Relaxed structures: Ga2SeS

In Ga2SeS, every Ga atom was replaced by Al or In. Each began in the structure of Ga2SeS, and the atoms and the lattice relaxed within its symmetry.

Al2SeS (R3m), held on the lattice of Ga2SeS, relaxed in PBE+D3(BJ) (VASP):
{"group": "R3m", "cell": {"a": 3.682, "c": 46.782}, "sites": [["Al", "3a", 0, 0, 0.0273], ["Al", "3a", 0, 0, 0.4726], ["Al", "3a", 0, 0, 0.5272], ["Al", "3a", 0, 0, 0.9726], ["S", "3a", 0, 0, 0.6179], ["S", "3a", 0, 0, 0.7152], ["Se", "3a", 0, 0, 0.1138], ["Se", "3a", 0, 0, 0.2193]]}
